Monoclinic SnGe2Si3N8 from first principles

The starting structure is that of Si3N4 (P6_3/m), with 1/3 of the Si replaced by Ge and 1/6 of the Si replaced by Sn in one ordered arrangement.

Method
PBEsol: plane-wave DFT (VASP), gave the structure
PBE0@PBE: hybrid DFT (GPAW), at the PBEsol geometry
PET-OMAD-S: machine-learned potential, relaxed for itself

Computing times, on virtual CPUs of a shared server
Method | k-points | One run
PBEsol (VASP) | 4×8×4 | not given
PBE0@PBE (GPAW) | 2×5×2 | 3 min on 4 CPUs
PET-OMAD-S | n/a | under 1 s on 1 CPU
One run is the wall time to compute the 14-atom cell from scratch, at fixed geometry with those k-points, plus any analysis of its bands, orbitals and charges, which differs between methods.

Structure
Monoclinic, Pm (No. 6), with a = 7.891 Å, b = 3.048 Å, c = 7.984 Å, β = 119.3°
N 1a (0.323, 0, 0.674), 1b (0.649, 1/2, 0.334), 1a (0.978, 0, 0.686), 1b (0.302, 1/2, 0.976), 1b (0.638, 1/2, 0.663), 1a (0.321, 0, 0.298), 1b (0.061, 1/2, 0.365), 1a (0.733, 0, 0.002)
Si 1a (0.232, 0, 0.835), 1b (0.396, 1/2, 0.234), 1a (0.186, 0, 0.422)
Ge 1b (0.827, 1/2, 0.594), 1a (0.580, 0, 0.748)
Sn 1b (0.774, 1/2, 0.169)

Stability
At 0 K, PET-OMAD-S finds no imaginary vibration in a supercell of 56 atoms.

Properties
Property | Method and value
Band gap (eV) | PBEsol gives 2.53, PBE0@PBE gives 4.72
Formation energy (eV/atom) | PBEsol gives −0.572, PET-OMAD-S gives −0.566
Volume per atom (Å³) | PBEsol gives 11.97, PET-OMAD-S gives 11.95
Bulk modulus (GPa) | PET-OMAD-S gives 151
Harmonic-mean electron mass (m_e) | PBEsol gives 0.355

In PBEsol the gap is nearly direct; the valence edge is mainly N p. In GPAW, PBEsol gives a formation energy of −0.504 eV/atom. GLLB-SC in the program GPAW has no result, as it didn't converge within the allowed steps.